Zn6Sb3BrCl2 (P31m)

Zn6Sb3BrCl2 was built from Zn2PBr (P3m1; itself made from ZnO by substitution) by replacing 66.7% of the Br by Cl in an ordered pattern, then replacing P by Sb.

PBE+D3(BJ): plane-wave DFT, gave the structure
r2SCAN+D3(BJ): meta-GGA DFT, relaxed for itself

Computing times, on virtual CPUs of a shared Intel Xeon (Granite Rapids) server
Method | k-points | One run
PBE+D3(BJ) | 5×5×5 | 2.4 min on 1 CPU
r2SCAN+D3(BJ) | 5×5×5 | 77 s on 1 CPU
HSE03 | 3×3×3 | 1.9 min on 6 CPUs
One run is the wall time to compute the 12-atom cell from scratch, at fixed geometry with those k-points, plus any analysis of its bands, orbitals and charges, which differs between methods.

A machine-learned potential finds that this structure, once disturbed, distorts and gains at least 103 meV per atom. The density of states is a broadened average over interpolated bands, and can be 20% or more from the value at the Fermi level itself. The formation energy's elemental references include the Br2 molecule.

The crystal is trigonal, P31m (No. 157), with a = 7.602 Å, c = 6.618 Å. Its sites are Sb 3c (0, 0.6650, 0.406); Zn 2b (1/3, 2/3, 0.464), 1a (0, 0, 0.444), 3c (0, 0.6550, 0.021); Cl 2b (1/3, 2/3, 0.878); Br 1a (0, 0, 0.874).

Property | Method and value
Formation energy (eV/atom) | PBE+D3(BJ) gives −0.215, r2SCAN+D3(BJ) gives −0.325
Volume per atom (Å³) | PBE+D3(BJ) gives 27.60, r2SCAN+D3(BJ) gives 27.32
Density of states within 0.4 eV of E_F (states/eV per atom) | PBE+D3(BJ) gives 0.16, r2SCAN+D3(BJ) gives 0.13

It has no band gap in PBE+D3(BJ).